Crystal record: Ga3AlAs3Sb (Amm2)

The starting structure is that of GaAs (F-43m), with 1/4 of the As replaced by Sb and 1/4 of the Ga replaced by Al in one ordered arrangement.

Method
VASP relaxed the cell in r2SCAN, with PBE PAW potentials (Al, Ga_d, As, Sb), a 450 eV cutoff, Gaussian smearing of 0.02 eV. That geometry also served for the hybrid HSE06@PBE (GPAW). A copy was also relaxed with PBEsol (VASP).

Computing times, on virtual CPUs of a shared Intel Xeon server
Method | k-points | One run
r2SCAN (VASP) | 6×4×4 | not given
r2SCAN (GPAW) | 6×4×4 | 1.9 min on 4 CPUs
PBEsol (VASP) | 6×4×4 | not given
r2SCAN+D4 (VASP) | 6×4×4 | not given
HSE06@PBE (GPAW) | 4×2×2 | 52 s on 2 CPUs
One run is the wall time to compute the 8-atom cell from scratch, at fixed geometry with those k-points, plus any analysis of its bands, orbitals and charges, which differs between methods.

Spin-orbit coupling is left out of the properties listed below, though the crystal holds Sb.

Structure
The crystal is orthorhombic, Amm2 (No. 38), with a = 4.096 Å, b = 8.191 Å, c = 11.569 Å. Its sites are Al 2b (1/2, 0, 0.5014); Ga 4d (0, 0.259, 0.2542), 2b (1/2, 0, 0.9899); As 4e (1/2, 0.249, 0.3752), 2a (0, 0, 0.6252); Sb 2a (0, 0, 0.1247). Al has 4 As at 2.50 to 2.51 Å.

Stability
At 0 K, the machine-learned potential PET-OMAD-S+D3(BJ) finds no imaginary vibration in a supercell of 16 atoms.

Properties
Band gap (eV): r2SCAN gives 0.68, HSE06@PBE gives 0.95, PBEsol gives 0.23
Formation energy (eV/atom): r2SCAN gives −0.410, PBEsol gives −0.266
Volume per atom (Å³): r2SCAN gives 24.26, PBEsol gives 24.16
Harmonic-mean electron mass (m_e): r2SCAN gives 0.098
Harmonic-mean hole mass (m_e): r2SCAN gives 0.13

In r2SCAN the gap is direct; the valence edge is mainly Sb p and As p; the conduction edge is mainly Ga s and As s.